Relaxed structures: Nb2Ru6B

In Nb2Ru6B, every Nb atom was replaced by Ti or Hf. Each began in the structure of Nb2Ru6B, and the atoms and the lattice relaxed within its symmetry.

Nb2Ru6B (Fm-3m), relaxed in rVV10 (Quantum ESPRESSO):
{"group": "Fm-3m", "cell": {"a": 7.999}, "sites": [["B", "4a", 0, 0, 0], ["Nb", "8c", 0.25, 0.25, 0.25], ["Ru", "24e", 0, 0, 0.2598]]}

Nb2Ru6B (Fm-3m), relaxed in SCAN+rVV10 (VASP):
{"group": "Fm-3m", "cell": {"a": 7.869}, "sites": [["B", "4a", 0, 0, 0], ["Nb", "8c", 0.25, 0.25, 0.25], ["Ru", "24e", 0, 0, 0.2603]]}

Nb2Ru6B (Fm-3m), relaxed in HSE12 (our DFT code):
{"group": "Fm-3m", "cell": {"a": 7.843}, "sites": [["B", "4a", 0, 0, 0], ["Nb", "8c", 0.25, 0.25, 0.25], ["Ru", "24e", 0, 0, 0.2601]]}

Nb2Ru6B (Fm-3m), relaxed in WC (SIESTA):
{"group": "Fm-3m", "cell": {"a": 7.891}, "sites": [["B", "4a", 0, 0, 0], ["Nb", "8c", 0.25, 0.25, 0.25], ["Ru", "24e", 0, 0, 0.2609]]}

Ti2Ru6B (Fm-3m), relaxed in rVV10 (Quantum ESPRESSO):
{"group": "Fm-3m", "cell": {"a": 7.941}, "sites": [["B", "4a", 0, 0, 0], ["Ru", "24e", 0, 0, 0.262], ["Ti", "8c", 0.25, 0.25, 0.25]]}

Ti2Ru6B (Fm-3m), relaxed in SCAN+rVV10 (VASP):
{"group": "Fm-3m", "cell": {"a": 7.811}, "sites": [["B", "4a", 0, 0, 0], ["Ru", "24e", 0, 0, 0.2627], ["Ti", "8c", 0.25, 0.25, 0.25]]}

Ti2Ru6B (Fm-3m), relaxed in r2SCAN+SOC (our DFT code):
{"group": "Fm-3m", "cell": {"a": 7.845}, "sites": [["B", "4a", 0, 0, 0], ["Ru", "24e", 0, 0, 0.2625], ["Ti", "8c", 0.25, 0.25, 0.25]]}

Ti2Ru6B (Fm-3m), relaxed in HSE12 (our DFT code):
{"group": "Fm-3m", "cell": {"a": 7.785}, "sites": [["B", "4a", 0, 0, 0], ["Ru", "24e", 0, 0, 0.2621], ["Ti", "8c", 0.25, 0.25, 0.25]]}

Ti2Ru6B (Fm-3m), relaxed in HSE06 (our DFT code):
{"group": "Fm-3m", "cell": {"a": 7.799}, "sites": [["B", "4a", 0, 0, 0], ["Ru", "24e", 0, 0, 0.2623], ["Ti", "8c", 0.25, 0.25, 0.25]]}

Hf2Ru6B (Fm-3m), relaxed in rVV10 (Quantum ESPRESSO):
{"group": "Fm-3m", "cell": {"a": 8.097}, "sites": [["B", "4a", 0, 0, 0], ["Hf", "8c", 0.25, 0.25, 0.25], ["Ru", "24e", 0, 0, 0.2606]]}

Hf2Ru6B (Fm-3m), relaxed in SCAN+rVV10 (VASP):
{"group": "Fm-3m", "cell": {"a": 7.948}, "sites": [["B", "4a", 0, 0, 0], ["Hf", "8c", 0.25, 0.25, 0.25], ["Ru", "24e", 0, 0, 0.2612]]}

Hf2Ru6B (Fm-3m), relaxed in r2SCAN+SOC (our DFT code):
{"group": "Fm-3m", "cell": {"a": 7.998}, "sites": [["B", "4a", 0, 0, 0], ["Hf", "8c", 0.25, 0.25, 0.25], ["Ru", "24e", 0, 0, 0.2612]]}

Hf2Ru6B (Fm-3m), relaxed in HSE12 (our DFT code):
{"group": "Fm-3m", "cell": {"a": 7.956}, "sites": [["B", "4a", 0, 0, 0], ["Hf", "8c", 0.25, 0.25, 0.25], ["Ru", "24e", 0, 0, 0.2607]]}

Hf2Ru6B (Fm-3m), relaxed in WC (SIESTA):
{"group": "Fm-3m", "cell": {"a": 7.984}, "sites": [["B", "4a", 0, 0, 0], ["Hf", "8c", 0.25, 0.25, 0.25], ["Ru", "24e", 0, 0, 0.2618]]}

Hf2Ru6B (Fm-3m), held on the lattice of Nb2Ru6B, relaxed in r2SCAN (our DFT code):
{"group": "Fm-3m", "cell": {"a": 7.902}, "sites": [["B", "4a", 0, 0, 0], ["Hf", "8c", 0.25, 0.25, 0.25], ["Ru", "24e", 0, 0, 0.2612]]}

Hf2Ru6B (Fm-3m), held on the lattice of Nb2Ru6B, relaxed in PBEsol (our DFT code):
{"group": "Fm-3m", "cell": {"a": 7.862}, "sites": [["B", "4a", 0, 0, 0], ["Hf", "8c", 0.25, 0.25, 0.25], ["Ru", "24e", 0, 0, 0.2614]]}

Hf2Ru6B (Fm-3m), held on the lattice of Nb2Ru6B, relaxed in rVV10 (Quantum ESPRESSO):
{"group": "Fm-3m", "cell": {"a": 7.999}, "sites": [["B", "4a", 0, 0, 0], ["Hf", "8c", 0.25, 0.25, 0.25], ["Ru", "24e", 0, 0, 0.2606]]}

Hf2Ru6B (Fm-3m), held on the lattice of Nb2Ru6B, relaxed in SCAN+rVV10 (VASP):
{"group": "Fm-3m", "cell": {"a": 7.869}, "sites": [["B", "4a", 0, 0, 0], ["Hf", "8c", 0.25, 0.25, 0.25], ["Ru", "24e", 0, 0, 0.2612]]}

Hf2Ru6B (Fm-3m), held on the lattice of Nb2Ru6B, relaxed in r2SCAN+SOC (our DFT code):
{"group": "Fm-3m", "cell": {"a": 7.903}, "sites": [["B", "4a", 0, 0, 0], ["Hf", "8c", 0.25, 0.25, 0.25], ["Ru", "24e", 0, 0, 0.2612]]}

Hf2Ru6B (Fm-3m), held on the lattice of Nb2Ru6B, relaxed in HSE12 (our DFT code):
{"group": "Fm-3m", "cell": {"a": 7.843}, "sites": [["B", "4a", 0, 0, 0], ["Hf", "8c", 0.25, 0.25, 0.25], ["Ru", "24e", 0, 0, 0.2608]]}

Hf2Ru6B (Fm-3m), held on the lattice of Nb2Ru6B, relaxed in HSE06 (our DFT code):
{"group": "Fm-3m", "cell": {"a": 7.856}, "sites": [["B", "4a", 0, 0, 0], ["Hf", "8c", 0.25, 0.25, 0.25], ["Ru", "24e", 0, 0, 0.2611]]}
